Hf6ZrTiC2N6 (Pm)

Hf6ZrTiC2N6 was derived from Hf3ZrCN3 (R3m; itself made from Hf4CN3 by substitution) by replacing 50% of the Zr by Ti in an ordered pattern.

We optimised the atoms and lattice with plane-wave PBE, keeping the symmetry. For comparison we relaxed it with the machine-learned potential PET-MAD-S 1.6.

Computing times, on virtual CPUs of a shared Intel Xeon (Granite Rapids) server
Method | k-points | One run
PBE | 10×6×3 | 3.9 min on 2 CPUs
r2SCAN | 10×6×3 | 6.8 min on 1 CPU
PET-MAD-S 1.6 | n/a | under 1 s on 1 CPU
One run is the wall time to compute the 16-atom cell from scratch, at fixed geometry with those k-points, plus any analysis of its bands, orbitals and charges, which differs between methods.

The density of states is a broadened average over interpolated bands, and can be 20% or more from the value at the Fermi level itself. The formation energy's elemental references include diamond-cubic C.

The crystal is monoclinic (Pm). Its primitive cell in extended XYZ format, in Å:
16
Lattice="-1.6111 -2.7904 0 -4.8375 2.7929 0.0002 1.6128 -0.9312 -10.4845" pbc="T T T"
C -0.002 0.001 -0.007
C -3.223 0 -0.012
N 0.004 -0.002 -7.809
N -3.228 0.003 -7.805
N -0.025 -1.846 -5.218
N -1.586 0.916 -5.245
N -3.253 1.878 -2.659
N -1.585 -0.945 -2.688
Ti 0.003 -0.002 -3.972
Zr -3.226 0.002 -3.943
Hf -3.236 1.869 -6.498
Hf -1.599 -0.937 -6.483
Hf -4.846 0.937 -1.345
Hf -1.603 0.925 -1.321
Hf 0 -1.86 -9.193
Hf -1.614 0.932 -9.192

Property | Method and value
Formation energy (eV/atom) | PBE gives −1.521, PET-MAD-S 1.6 gives −1.758
Volume per atom (Å³) | PBE gives 11.79, PET-MAD-S 1.6 gives 11.70
Bulk modulus (GPa) | PET-MAD-S 1.6 gives 221
Density of states within 0.4 eV of E_F (states/eV per atom) | PBE gives 0.29

It has no band gap in PBE, and the states at the Fermi level are mainly Hf d and Ti d.

At 0 K, PET-MAD-S 1.6 finds no imaginary vibration in a supercell of 32 atoms. Its PBE energy of mixing from Hf3ZrCN3 and Hf3TiCN3 in the R3m structure is +5 meV/atom.